Relaxed structures: MnGa2O4

In MnGa2O4, every Mn atom was replaced by Co or Cu. Each began in the structure of MnGa2O4, and the atoms and the lattice relaxed within its symmetry.

CoGa2O4 (Fd-3m), spin-polarized, relaxed in PBEsol (VASP):
{"group": "Fd-3m", "origin": 2, "cell": {"a": 8.334}, "sites": [["Co", "8b", 0.125, 0.125, 0.625], ["Ga", "16c", 0, 0, 0], ["O", "32e", 0.0108, 0.0108, 0.2392]]}

CoGa2O4 (Fd-3m), held on the lattice of MnGa2O4, spin-polarized, relaxed in PBEsol (VASP):
{"group": "Fd-3m", "origin": 2, "cell": {"a": 8.434}, "sites": [["Co", "8a", 0.125, 0.125, 0.125], ["Ga", "16d", 0, 0, 0.5], ["O", "32e", 0.0112, 0.0112, 0.7388]]}
